Computed properties of Cs2AgVO4 (Cmc21)

This crystal was built from Cs2LiVO4 (Cmc21) by replacing Li by Ag.

PBEsol: plane-wave DFT (VASP), gave the structure
PET-OMAD-S+D3(BJ): machine-learned potential, relaxed for itself
r2SCAN+rVV10: meta-GGA DFT (VASP), at the PBEsol geometry

Computing times, on virtual CPUs of a shared server
Method | k-points | One run
PBEsol (VASP) | 5×5×3 | 3 min on 6 CPUs
r2SCAN+rVV10 (VASP) | 5×5×3 | 11 min on 4 CPUs
PET-OMAD-S+D3(BJ) | n/a | under 1 s on 1 CPU
One run is the wall time to compute the 16-atom cell from scratch, at fixed geometry with those k-points, plus any analysis of its bands, orbitals and charges, which differs between methods.

In PBEsol, the valence edge lies off the points of symmetry and was only roughly located, which at times puts the hole mass 10% or more off.

data_Cs2AgVO4
_symmetry_space_group_name_H-M 'Cmc21'
_symmetry_Int_Tables_number 36
_cell_length_a 6.065
_cell_length_b 12.745
_cell_length_c 8.328
_cell_angle_alpha 90
_cell_angle_beta 90
_cell_angle_gamma 90
loop_
_atom_site_label
_atom_site_fract_x
_atom_site_fract_y
_atom_site_fract_z
Ag1 0 0.2058 0.6769
O1 0.2284 0.3774 0.3013
O2 0 0.6237 0.0907
O3 0 0.1907 0.3922
V1 0 0.3266 0.3959
Cs1 0 0.6049 0.4579
Cs2 0 0.0625 0.1049

Band gap (eV): PBEsol gives 2.65, r2SCAN+rVV10 gives 3.13
Formation energy (eV/atom): PBEsol gives −1.869
Volume per atom (Å³): PBEsol gives 20.12, PET-OMAD-S+D3(BJ) gives 19.03
Harmonic-mean electron mass (m_e): PBEsol gives 0.592, r2SCAN+rVV10 gives 0.618
Harmonic-mean hole mass (m_e): PBEsol gives 4.31, r2SCAN+rVV10 gives 4.36

In PBEsol the gap is indirect; the valence edge is mainly O p and Ag d.

At 0 K, PET-OMAD-S+D3(BJ) finds a vibration that is very soft or unstable.